Crystal record: Gd4IrNi6Si6 (Im-3m)

The starting structure is that of Tb4Ir7Ge6 (Im-3m), with Tb replaced by Gd, the Ir on one of its sites replaced by Ni, and Ge replaced by Si.

VASP relaxed the atoms and the lattice in PBE+U, with PBE PAW potentials (Si, Ni_pv, Gd, Ir), a 520 eV cutoff, Gaussian smearing of 0.1 eV, U = 6 eV on Gd f and 5×5×5 k-points along the computed cell's own vectors. The spins are collinear and spin–orbit coupling is left out, so no moment has an orbital part. An atom's moment is the part within a sphere round it, so the atoms' moments needn't add up to the cell's. In a test, a search of spin orders like the one below ended with antiparallel spins for three in four known antiferromagnets, and with parallel ones for seven in eight ferromagnets.

Computing times, on virtual CPUs of a shared Intel Xeon server
Method | k-points | Work | Runs | Total CPU time
PBE+U (VASP) | 5×5×5 | 1 cell of 17 atoms, relaxed | 4 | 12 h
A total includes any relaxation, mostly from another method's geometry, and further runs for band edges, spin states, other properties or references, whose cells and meshes can differ.

The PBE+U formation energy is against the pure elements, each relaxed by the same method, and has no fitted corrections. In a test on known compounds, such values lay typically 0.05 eV per atom from measured enthalpies, and over 0.18 in one case of ten. It doesn't show whether the crystal is stable against other compounds.

The crystal is cubic, Im-3m (No. 229), with a = 8.107 Å. These and the sites are of the conventional cell, and the computed one has 17 atoms.

Element | Site | Position | Spin moment in PBE+U (μB)
Si | 12e | 0, 0, 0.3327 | 0.00
Ni | 12d | 0, 1/4, 1/2 | 0.08
Gd | 8c | 1/4, 1/4, 1/4 | 6.91
Ir | 2a | 0, 0, 0 | −0.01

Property | Method and value
Net spin moment of the 17-atom cell | PBE+U gives 29.37 μB
Formation energy | PBE+U gives −0.703 eV/atom
Volume | PBE+U gives 15.67 Å³ per atom

In PBE+U the state given has parallel spins, and no gap or one of under 0.1 eV. Its spins started with sizes of 1.5 μB on Ni and 7 μB on Gd. The crystal was first relaxed from a start with the spin of Gd opposed to those of the 3d metals, and two other patterns of signs were then tried at that geometry. The first state is the one given. The nearest other had antiparallel spins that cancel, and lay 5 meV per atom of Gd above it. So small a difference leaves the true order open. The relaxation kept the symmetry of the atoms and their starting spins. Any distortions of under 0.02 Å were then averaged out.